VCrPt6 (P-6m2)

This crystal was built from MoPt3 (Pmmn) by relaxing it anew from a structure of space group P63/mmc, then replacing 50% of the Mo by Cr in an ordered pattern, then replacing Mo by V.

How was it computed?
The geometry is from r2SCAN (our DFT code, 500 eV cutoff) under symmetry constraints. Values from the hybrid HSE06 (our DFT code) and PBEsol (our DFT code) follow a separate relaxation.

Computing times, on virtual CPUs of a shared AMD EPYC server
Method | k-points | One run
r2SCAN (our DFT code) | 8×8×8 | 2.4 min on 1 CPU
PBEsol (our DFT code) | 8×8×8 | 85 s on 1 CPU
r2SCAN (our DFT code, second run) | 8×8×8 | 82 s on 1 CPU
HSE06 (our DFT code) | 7×7×7 | 81 s on 12 CPUs
HISS (our DFT code) | 7×7×7 | 2.8 min on 12 CPUs
PBEsol+DMFT (w2dynamics) | 10×10×10 | not given
One run is the wall time to compute the 8-atom cell from scratch, at fixed geometry with those k-points, plus any analysis of its bands, orbitals and charges, which differs between methods. DMFT's k-points and times are for primitive cells, which can have fewer atoms, and one run covers its bands and all the iterations of its loop.

r2SCAN tends to overstate a metal's moments. HSE06 tends to make a metal's bands too wide and its moments too large, so a GGA is often nearer to measurement. The density of states is a broadened average over interpolated bands, and can be 20% or more from the value at the Fermi level itself. The spins were started parallel, and another order may lie lower.

What does the calculation predict?
Property | r2SCAN | HSE06 | PBEsol
Formation energy (eV/atom) | −0.372 | −0.418 | −0.314
Spin moment per atom (μB) | 0.47 | 0.48 | 0.40
Volume per atom (Å³) | 14.77 | 14.93 | 14.42
Bulk modulus (GPa) | 248 | n/a | 267
Density of states at E_F (states/eV per atom) | 1.16 | 0.66 | 1.23
Shear modulus (GPa) | 78 | n/a | 86

It has no band gap in r2SCAN. It has none in HSE06 or HISS either. In Quantum ESPRESSO, PBEsol converged to another spin state. Dynamical mean-field theory (PBEsol+DMFT in w2dynamics; U = 4.5 eV and J = 0.7 eV on Cr d; U = 4.9 eV and J = 0.64 eV on V d) describes the paramagnet at 600 K. Such results depend on U and J. The paramagnet is a metal whose carriers scatter off the localised d electrons of Cr, so no mass enhancement is given. It has unscreened d moments of up to 3.5 μB.

What is known of its stability?
At 0 K, PBEsol finds no imaginary vibration at the zone centre.

Where are the atoms?
data_VCrPt6
_symmetry_space_group_name_H-M 'P-6m2'
_symmetry_Int_Tables_number 187
_cell_length_a 5.491
_cell_length_b 5.491
_cell_length_c 4.525
_cell_angle_alpha 90
_cell_angle_beta 90
_cell_angle_gamma 120
loop_
_atom_site_label
_atom_site_fract_x
_atom_site_fract_y
_atom_site_fract_z
Cr1 0.3333 0.6667 0
V1 0.6667 0.3333 0.5
Pt1 0.3375 0.1687 0
Pt2 0.167 0.334 0.5